Relaxed structures: Co3NiSi8

Biaxial strain was applied to Co3NiSi8 in the (100) plane. Positive strain is tensile. Indices refer to the conventional cell of the ordered crystal (C2/m). On the cubic axes of the simpler crystal in which Co and Ni aren't told apart, (100) is of the type {111}. The atoms and the rest of the lattice relaxed, so that the only stress is the imposed one.

Co3NiSi8 (C2/m), -1.5% biaxial strain in the (100) plane, relaxed in PBEsol:
{"group": "C2/m", "cell": {"a": 12.627, "b": 3.707, "c": 6.42, "beta": 99.82}, "sites": [["Co", "2a", 0, 0, 0], ["Co", "4i", 0.2495, 0, 0.7489], ["Ni", "2d", 0, 0.5, 0.5], ["Si", "4i", 0.0655, 0, 0.6921], ["Si", "4i", 0.0659, 0.5, 0.1848], ["Si", "4i", 0.1864, 0, 0.0623], ["Si", "4i", 0.1874, 0.5, 0.5622]]}

Co3NiSi8 (C2/m), +1.5% biaxial strain in the (100) plane, relaxed in PBEsol:
{"group": "C2/m", "cell": {"a": 12.372, "b": 3.82, "c": 6.616, "beta": 100.48}, "sites": [["Co", "2a", 0, 0, 0], ["Co", "4i", 0.2496, 0, 0.7488], ["Ni", "2d", 0, 0.5, 0.5], ["Si", "4i", 0.062, 0, 0.6916], ["Si", "4i", 0.0623, 0.5, 0.1835], ["Si", "4i", 0.1899, 0, 0.063], ["Si", "4i", 0.1911, 0.5, 0.5632]]}

Co3NiSi8 (C2/m), +3% biaxial strain in the (100) plane, relaxed in PBEsol:
{"group": "C2/m", "cell": {"a": 12.274, "b": 3.877, "c": 6.714, "beta": 100.76}, "sites": [["Co", "2a", 0, 0, 0], ["Co", "4i", 0.2495, 0, 0.7487], ["Ni", "2d", 0, 0.5, 0.5], ["Si", "4i", 0.0605, 0, 0.6916], ["Si", "4i", 0.0609, 0.5, 0.1829], ["Si", "4i", 0.1914, 0, 0.0632], ["Si", "4i", 0.1928, 0.5, 0.5637]]}

Co3NiSi8 (C2/m), +3% biaxial strain in the (100) plane, other dimensions held, relaxed in PBEsol:
{"group": "C2/m", "cell": {"a": 12.492, "b": 3.877, "c": 6.714, "beta": 100.41}, "sites": [["Co", "2a", 0, 0, 0], ["Co", "4i", 0.2496, 0, 0.7488], ["Ni", "2d", 0, 0.5, 0.5], ["Si", "4i", 0.0618, 0, 0.6918], ["Si", "4i", 0.0621, 0.5, 0.1829], ["Si", "4i", 0.1902, 0, 0.0631], ["Si", "4i", 0.1916, 0.5, 0.5636]]}
